Relaxed structures: TiV2MoN4

The V and Mo atoms of TiV2MoN4 were arranged in different patterns on the sites that they share. All patterns used one cell of 16 atoms with 6 of these sites, and the atoms and the lattice relaxed.

TiV2MoN4 (P3m1), P3m1 order with 9% unlike pairs, relaxed in PBEsol (Quantum ESPRESSO):
{"group": "P3m1", "cell": {"a": 2.784, "c": 10.754}, "sites": [["Mo", "1a", 0, 0, 0.2533], ["N", "1b", "1/3", "2/3", 0.6266], ["N", "1b", "1/3", "2/3", 0.8654], ["N", "1c", "2/3", "1/3", 0.1253], ["N", "1c", "2/3", "1/3", 0.3824], ["Ti", "1a", 0, 0, 0.9936], ["V", "1a", 0, 0, 0.5064], ["V", "1a", 0, 0, 0.747]]}

TiV2MoN4 (P-3m1), P-3m1 order with 18% unlike pairs, relaxed in PBEsol (Quantum ESPRESSO):
{"group": "P-3m1", "cell": {"a": 2.774, "c": 10.771}, "sites": [["Mo", "1b", 0, 0, 0.5], ["N", "2d", "1/3", "2/3", 0.1285], ["N", "2d", "1/3", "2/3", 0.3654], ["Ti", "1a", 0, 0, 0], ["V", "2c", 0, 0, 0.2473]]}
